Relaxed structures: Ba6Sr2Pd

One point defect at a time was put into Ba6Sr2Pd: Sr vacancy; Sr-on-Ba antisite; N interstitial. The perfect cell has 36 atoms. Its lattice was held, and the atoms relaxed.

A neutral Sr vacancy in Ba6Sr2Pd (Fm-3m), 36-atom cell, spin-polarized, relaxed in r2SCAN:
{"group": "P-43m", "cell": {"a": 12.84}, "sites": [["Ba", "12i", 0.0041, 0.2503, 0.2503], ["Ba", "12i", 0.2487, 0.2487, 0.4948], ["Pd", "4e", 0.2484, 0.2484, 0.2484], ["Sr", "1b", 0.5, 0.5, 0.5], ["Sr", "3c", 0, 0.5, 0.5], ["Sr", "3d", 0, 0, 0.5]]}

A neutral Sr vacancy in Ba6Sr2Pd (Fm-3m), 36-atom cell, spin-polarized, relaxed in PBEsol (doubtful):
{"group": "P-43m", "cell": {"a": 12.455}, "sites": [["Ba", "12i", 0.004, 0.2501, 0.2501], ["Ba", "12i", 0.2489, 0.2489, 0.4962], ["Pd", "4e", 0.2493, 0.2493, 0.2493], ["Sr", "1b", 0.5, 0.5, 0.5], ["Sr", "3c", 0, 0.5, 0.5], ["Sr", "3d", 0, 0, 0.5]]}

A neutral Sr-on-Ba antisite in Ba6Sr2Pd (Fm-3m), 36-atom cell, relaxed in r2SCAN:
{"group": "P4mm", "cell": {"a": 12.84, "c": 12.84}, "sites": [["Ba", "1a", 0, 0, 0.245], ["Ba", "1a", 0, 0, 0.7544], ["Ba", "1b", 0.5, 0.5, 0.2439], ["Ba", "2c", 0, 0.5, 0.2561], ["Ba", "2c", 0, 0.5, 0.7446], ["Ba", "4e", 0, 0.2442, 0.9993], ["Ba", "4e", 0, 0.2552, 0.5007], ["Ba", "4f", 0.2452, 0.5, 0.5013], ["Ba", "4f", 0.257, 0.5, 0.9983], ["Pd", "1a", 0, 0, 0.9997], ["Pd", "1b", 0.5, 0.5, 0.9985], ["Pd", "2c", 0, 0.5, 0.5005], ["Sr", "1b", 0.5, 0.5, 0.7582], ["Sr", "4d", 0.2503, 0.2503, 0.25], ["Sr", "4d", 0.2523, 0.2523, 0.7499]]}

A neutral Sr-on-Ba antisite in Ba6Sr2Pd (Fm-3m), 36-atom cell, relaxed in PBEsol:
{"group": "P4mm", "cell": {"a": 12.455, "c": 12.455}, "sites": [["Ba", "1a", 0, 0, 0.246], ["Ba", "1a", 0, 0, 0.7535], ["Ba", "1b", 0.5, 0.5, 0.2448], ["Ba", "2c", 0, 0.5, 0.2539], ["Ba", "2c", 0, 0.5, 0.7465], ["Ba", "4e", 0, 0.2461, 0.9997], ["Ba", "4e", 0, 0.2544, 0.5003], ["Ba", "4f", 0.2466, 0.5, 0.5015], ["Ba", "4f", 0.2548, 0.5, 0.9981], ["Pd", "1a", 0, 0, 0], ["Pd", "1b", 0.5, 0.5, 0.9994], ["Pd", "2c", 0, 0.5, 0.5001], ["Sr", "1b", 0.5, 0.5, 0.7574], ["Sr", "4d", 0.2503, 0.2503, 0.2499], ["Sr", "4d", 0.251, 0.251, 0.75]]}

A neutral N interstitial in Ba6Sr2Pd (Fm-3m), 36-atom cell, spin-polarized, relaxed in r2SCAN:
{"group": "Cmmm", "cell": {"a": 18.158, "b": 18.158, "c": 12.84}, "sites": [["Ba", "8n", 0, 0.2468, 0.2533], ["Ba", "8o", 0.2466, 0, 0.243], ["Ba", "8p", 0.1237, 0.3816, 0], ["Ba", "8p", 0.1281, 0.1243, 0], ["Ba", "8q", 0.1103, 0.387, 0.5], ["Ba", "8q", 0.123, 0.1302, 0.5], ["N", "2c", 0, 0.5, 0.5], ["Pd", "4g", 0.2499, 0, 0], ["Pd", "4j", 0, 0.2521, 0.5], ["Sr", "4k", 0, 0, 0.2497], ["Sr", "4l", 0, 0.5, 0.2947], ["Sr", "8m", 0.25, 0.25, 0.2532]]}

A neutral N interstitial in Ba6Sr2Pd (Fm-3m), 36-atom cell, spin-polarized, relaxed in PBEsol (doubtful):
{"group": "Cmmm", "cell": {"a": 17.613, "b": 17.613, "c": 12.455}, "sites": [["Ba", "8n", 0, 0.2475, 0.2532], ["Ba", "8o", 0.2465, 0, 0.2439], ["Ba", "8p", 0.1236, 0.3802, 0], ["Ba", "8p", 0.1285, 0.1254, 0], ["Ba", "8q", 0.1108, 0.3871, 0.5], ["Ba", "8q", 0.1231, 0.1286, 0.5], ["N", "2c", 0, 0.5, 0.5], ["Pd", "4g", 0.2499, 0.5, 0], ["Pd", "4j", 0, 0.2512, 0.5], ["Sr", "4k", 0, 0, 0.2502], ["Sr", "4l", 0, 0.5, 0.2884], ["Sr", "8m", 0.25, 0.25, 0.2501]]}
